Relaxed structures: LiHTe

Films of LiHTe with (110) faces were cut to different thicknesses. Each has the bulk's composition, and bare surfaces. The in-plane lattice was held at the bulk's, and all atoms relaxed.

LiHTe (Pmc21), relaxed in PBEsol (GPAW):
{"group": "Pmc2_1", "cell": {"a": 6.781, "b": 4.445, "c": 8.886}, "sites": [["H", "2a", 0, 0.0124, 0.4489], ["H", "2b", 0.5, 0.0835, 0.0074], ["Li", "4c", 0.25, 0.4823, 0.7419], ["Te", "2a", 0, 0.0177, 0.2595], ["Te", "2b", 0.5, 0.4611, 0.9931]]}

LiHTe (Pmc21), relaxed in LDA (SIESTA):
{"group": "Pmc2_1", "cell": {"a": 6.781, "b": 4.332, "c": 8.624}, "sites": [["H", "2a", 0, 0.036, 0.4557], ["H", "2b", 0.5, 0.0555, 0.0204], ["Li", "4c", 0.2501, 0.4553, 0.7351], ["Te", "2a", 0, 0.0443, 0.2583], ["Te", "2b", 0.5, 0.4434, 0.9879]]}

The (110) surface of LiHTe (Pmc21), 3.7 Å film, relaxed in PBEsol (GPAW):
12
Lattice="8.115 0 0 0 8.88 0 0 0 16.0746" pbc="T T F"
H 6.513 8.76 6.462
Te 2.442 7.116 6.721
H 2.442 8.618 7.481
Te 6.5 4.26 7.938
Li 0.147 6.456 7.896
Li 4.743 6.461 7.886
Te 6.504 8.7 8.137
Li 0.145 2.021 8.189
Li 4.742 2.016 8.179
H 2.447 4.178 8.593
Te 2.447 2.676 9.354
H 6.491 4.32 9.613

The (110) surface of LiHTe (Pmc21), 7.4 Å film, relaxed in PBEsol (GPAW):
24
Lattice="8.115 0 0 0 8.88 0 0 0 19.7918" pbc="T T F"
H 5.484 0.134 6.612
Li 7.983 6.62 7.428
Li 8.08 2.183 7.642
H 2.611 8.316 7.585
H 2.732 3.896 7.72
Te 2.537 6.64 7.765
Te 2.638 2.229 7.955
Te 6.448 8.86 7.974
Te 6.539 4.414 8.269
Li 5.001 6.676 9.069
Li 5.104 2.172 9.258
H 7.634 4.559 9.542
H 7.815 0.119 10.25
Li 2.229 6.612 10.534
Li 2.332 2.236 10.723
Te 0.794 8.854 11.522
Te 0.885 4.42 11.818
Te 4.695 6.669 11.837
Te 4.797 2.2 12.027
H 4.601 8.336 12.071
H 4.722 3.876 12.206
Li 7.368 6.623 12.15
Li 7.465 2.18 12.364
H 1.849 4.574 13.18

The (110) surface of LiHTe (Pmc21), 7.4 Å film, relaxed in LDA (SIESTA):
24
Lattice="8.0572 0 0 0 8.5916 0 0 0 19.7918" pbc="T T F"
H 5.584 0.052 6.527
H 2.755 3.806 7.499
H 2.648 8.07 7.55
Te 2.602 6.379 7.803
Li 8.004 6.404 7.801
Te 2.61 2.144 7.864
Li 8.014 2.177 7.856
Te 6.349 0.005 8.034
Te 6.425 4.303 8.55
Li 4.936 6.549 9.206
Li 4.956 2.074 9.256
H 0.111 0.009 9.709
H 7.17 4.305 10.083
Li 2.325 6.37 10.536
Li 2.345 2.254 10.586
Te 0.856 0.007 11.242
Te 0.933 4.301 11.758
Te 4.671 6.44 11.928
Li 7.324 6.472 11.936
Te 4.679 2.083 11.988
Li 7.334 2.108 11.991
H 4.633 3.774 12.242
H 4.526 8.102 12.293
H 1.697 4.347 13.265

The (110) surface of LiHTe (Pmc21), 11.2 Å film, relaxed in PBEsol (GPAW):
36
Lattice="8.115 0 0 0 8.88 0 0 0 23.509" pbc="T T F"
H 5.541 0.018 6.519
Li 8.007 6.525 7.411
H 2.638 8.274 7.544
Li 8.093 2.067 7.597
H 2.736 3.854 7.56
Te 2.523 6.617 7.838
Te 2.622 2.216 7.943
Te 6.462 8.753 7.911
Te 6.59 4.306 8.216
Li 5.039 6.537 8.932
Li 5.113 2.071 9.084
H 7.629 4.39 9.54
H 7.767 0.255 10.358
Li 2.194 6.777 10.622
Li 2.266 2.444 10.722
Te 0.801 0.176 11.587
Te 4.868 6.824 11.678
H 4.819 8.506 11.707
Te 4.909 2.384 11.831
H 4.958 4.066 11.802
Te 0.862 4.616 11.922
Li 7.512 6.884 12.788
Li 7.583 2.337 12.887
H 2.01 4.695 13.152
H 2.149 8.83 13.969
Li 4.665 6.512 14.426
Li 4.739 2.097 14.577
Te 3.187 8.746 15.293
Te 3.315 4.313 15.598
Te 7.156 6.656 15.566
Te 7.255 2.177 15.671
Li 1.685 6.507 15.912
H 7.042 8.294 15.949
H 7.14 3.834 15.965
Li 1.771 2.085 16.098
H 4.237 4.458 16.99

The (110) surface of LiHTe (Pmc21), 11.2 Å film, relaxed in LDA (SIESTA):
36
Lattice="8.0572 0 0 0 8.5916 0 0 0 23.509" pbc="T T F"
H 5.568 0.016 6.514
H 2.823 3.79 7.525
Li 8.033 6.248 7.549
H 2.704 8.064 7.572
Li 0.104 1.898 7.801
Te 2.574 6.394 7.91
Te 2.725 2.142 7.957
Te 6.433 8.407 7.951
Te 6.655 4.088 8.429
Li 5.045 6.247 8.963
Li 5.12 1.93 9.192
H 7.592 4.192 9.844
H 7.677 0.243 10.234
Li 2.25 2.465 10.668
Li 2.246 6.628 10.654
Te 0.75 0.262 11.507
Te 4.91 6.639 11.641
H 4.846 8.34 11.677
H 4.862 4.044 11.832
Te 4.798 2.343 11.868
Te 0.901 4.558 12.002
Li 7.458 6.761 12.841
Li 7.462 2.332 12.855
H 2.031 4.539 13.275
H 2.116 8.488 13.665
Li 4.588 6.226 14.317
Li 4.663 1.951 14.546
Te 3.053 8.384 15.08
Te 7.135 2.098 15.599
Te 3.275 4.111 15.558
Te 6.983 6.437 15.552
Li 1.547 6.194 15.708
H 7.005 3.768 15.937
Li 1.675 1.953 15.96
H 6.885 8.086 15.984
H 4.14 4.312 16.995
